Relaxed structures: BaSrAl8

In BaSrAl8, every Sr atom was replaced by Na, Ca or La. Each began in the structure of BaSrAl8, and the atoms and the lattice relaxed within its symmetry.

BaNaAl8 (C2/m), held on the lattice of BaSrAl8, relaxed in PBE (VASP):
{"group": "C2/m", "cell": {"a": 6.386, "b": 11.287, "c": 6.389, "beta": 90.05}, "sites": [["Al", "4g", 0, 0.3836, 0], ["Al", "4h", 0, 0.1154, 0.5], ["Al", "8j", 0.25, 0.2501, 0.746], ["Ba", "2a", 0, 0, 0], ["Na", "2d", 0, 0.5, 0.5]]}
